Relaxed structures: GdMnO3

Films of GdMnO3 were cut with (001) or (100) faces. Each has the bulk's composition, and bare surfaces. The in-plane lattice was held at the bulk's, and all atoms relaxed.

GdMnO3 (Pnma), spin-polarized, not the ground state, relaxed in PBEsol:
{"group": "Pnma", "cell": {"a": 5.547, "b": 7.566, "c": 5.283}, "sites": [["Gd", "4c", 0.065, 0.25, 0.4836], ["Mn", "4a", 0, 0, 0], ["O", "4c", 0.0268, 0.75, 0.0951], ["O", "8d", 0.2007, 0.5495, 0.7008]]}

GdMnO3 (Pnma), spin-polarized, not the ground state, relaxed in r2SCAN:
{"group": "Pnma", "cell": {"a": 5.598, "b": 7.658, "c": 5.328}, "sites": [["Gd", "4c", 0.0636, 0.25, 0.484], ["Mn", "4a", 0, 0, 0], ["O", "4c", 0.0295, 0.75, 0.0982], ["O", "8d", 0.1973, 0.5511, 0.7029]]}

The (001) surface of GdMnO3 (Pnma), 10.6 Å film, spin-polarized, not the ground state, relaxed in PBEsol:
40
Lattice="5.5415 0 0 0 7.5675 0 0 0 23.0502" pbc="T T F"
O 1.015 3.952 6.728
O 1.015 7.399 6.728
O 2.644 1.892 7.241
Mn 2.697 0.015 7.53
Mn 2.697 3.769 7.53
Gd 5.41 5.676 7.502
Gd 0.387 1.892 7.643
O 3.035 5.676 7.831
O 4.369 0.338 8.553
O 4.369 3.446 8.553
O 1.624 0.352 9.289
O 1.624 3.432 9.289
O 0.21 5.676 9.697
Gd 3.124 1.892 10.055
Mn 5.531 3.789 10.223
Gd 2.478 5.676 10.203
Mn 5.531 7.563 10.223
O 5.357 1.892 10.714
O 3.92 4.194 11.212
O 3.92 7.158 11.212
O 1.15 4.194 11.838
O 1.15 7.158 11.838
O 2.586 1.892 12.336
Mn 2.76 3.789 12.827
Gd 5.249 5.676 12.847
Mn 2.76 7.563 12.827
Gd 0.354 1.892 12.995
O 2.98 5.676 13.353
O 4.395 0.352 13.761
O 4.395 3.432 13.761
O 1.598 0.338 14.497
O 1.598 3.446 14.497
O 0.264 5.676 15.22
Gd 3.158 1.892 15.407
Mn 5.468 0.015 15.521
Mn 5.468 3.769 15.521
Gd 2.639 5.676 15.548
O 5.415 1.892 15.809
O 3.785 3.952 16.322
O 3.785 7.399 16.322

The (001) surface of GdMnO3 (Pnma), 10.6 Å film, spin-polarized, not the ground state, relaxed in r2SCAN:
40
Lattice="5.6116 0 0 0 7.6498 0 0 0 23.0502" pbc="T T F"
O 1.029 4.006 6.712
O 1.029 7.469 6.712
O 2.622 1.912 7.181
Mn 2.715 0.022 7.498
Mn 2.715 3.803 7.498
Gd 5.466 5.737 7.482
Gd 0.369 1.912 7.603
O 3.066 5.737 7.803
O 4.392 0.348 8.457
O 4.392 3.477 8.457
O 1.644 0.369 9.286
O 1.644 3.456 9.286
O 0.253 5.737 9.666
Gd 3.167 1.912 10.045
Mn 0.013 3.829 10.213
Gd 2.534 5.737 10.205
Mn 0.013 7.646 10.213
O 5.408 1.912 10.71
O 4.017 4.253 11.169
O 4.017 7.222 11.169
O 1.211 4.253 11.881
O 1.211 7.222 11.881
O 2.602 1.912 12.341
Mn 2.818 3.829 12.837
Gd 5.339 5.737 12.845
Mn 2.818 7.646 12.837
Gd 0.361 1.912 13.005
O 3.059 5.737 13.384
O 4.45 0.369 13.764
O 4.45 3.456 13.764
O 1.586 0.348 14.593
O 1.586 3.477 14.593
O 0.26 5.737 15.247
Gd 3.175 1.912 15.447
Mn 5.521 0.022 15.552
Mn 5.521 3.803 15.552
Gd 2.66 5.737 15.568
O 5.428 1.912 15.869
O 3.835 4.006 16.338
O 3.835 7.469 16.338

The (100) surface of GdMnO3 (Pnma), 11.1 Å film, spin-polarized, not the ground state, relaxed in PBEsol:
40
Lattice="7.5675 0 0 0 5.284 0 0 0 23.542" pbc="T T F"
O 3.939 4.341 6.695
O 7.413 4.341 6.695
Gd 1.892 5.161 7.318
O 5.676 2.146 7.356
Mn 3.855 2.711 7.556
Mn 7.496 2.711 7.556
O 1.892 2.99 7.651
Gd 5.676 5.222 7.862
O 0.358 1.111 8.586
O 3.426 1.111 8.586
O 4.162 3.701 9.355
O 7.189 3.701 9.355
Gd 1.892 2.505 9.95
O 5.676 0.52 10.193
Mn 3.801 0.001 10.346
Mn 7.55 0.001 10.346
O 1.892 4.766 10.427
Gd 5.676 2.718 10.787
O 0.376 1.54 11.419
O 3.407 1.54 11.419
O 4.16 4.182 12.123
O 7.191 4.182 12.123
Gd 1.892 0.076 12.755
O 5.676 2.124 13.115
Mn 0.017 2.643 13.196
Mn 3.767 2.643 13.196
O 1.892 3.162 13.349
Gd 5.676 5.147 13.592
O 0.378 1.059 14.187
O 3.406 1.059 14.187
O 4.142 3.753 14.956
O 7.209 3.753 14.956
Gd 1.892 2.58 15.68
O 5.676 0.348 15.891
Mn 0.071 0.069 15.986
Mn 3.712 0.069 15.986
Gd 5.676 2.519 16.224
O 1.892 4.788 16.186
O 0.155 1.699 16.847
O 3.629 1.699 16.847

The (100) surface of GdMnO3 (Pnma), 11.1 Å film, spin-polarized, not the ground state, relaxed in r2SCAN:
40
Lattice="7.6498 0 0 0 5.324 0 0 0 23.542" pbc="T T F"
O 3.99 4.375 6.657
O 7.485 4.375 6.657
O 5.737 2.184 7.331
Gd 1.912 5.21 7.257
Mn 3.897 2.746 7.524
Mn 7.577 2.746 7.524
O 1.912 3.042 7.617
Gd 5.737 5.28 7.821
O 0.368 1.133 8.51
O 3.457 1.133 8.51
O 4.21 3.731 9.347
O 7.264 3.731 9.347
Gd 1.912 2.511 9.925
O 5.737 0.521 10.168
Mn 3.843 5.306 10.333
Mn 7.632 5.306 10.333
O 1.912 4.782 10.418
Gd 5.737 2.724 10.78
O 0.387 1.525 11.383
O 3.438 1.525 11.383
O 4.212 4.187 12.159
O 7.263 4.187 12.159
Gd 1.912 0.062 12.762
O 5.737 2.12 13.124
Mn 0.018 2.644 13.209
Mn 3.807 2.644 13.209
O 1.912 3.183 13.374
Gd 5.737 5.173 13.617
O 0.385 1.069 14.195
O 3.439 1.069 14.195
O 4.192 3.795 15.032
O 7.282 3.795 15.032
Gd 1.912 2.618 15.721
O 5.737 0.38 15.925
Mn 0.072 0.084 16.018
Mn 3.753 0.084 16.018
O 1.912 4.846 16.211
Gd 5.737 2.548 16.286
O 0.165 1.713 16.885
O 3.66 1.713 16.885
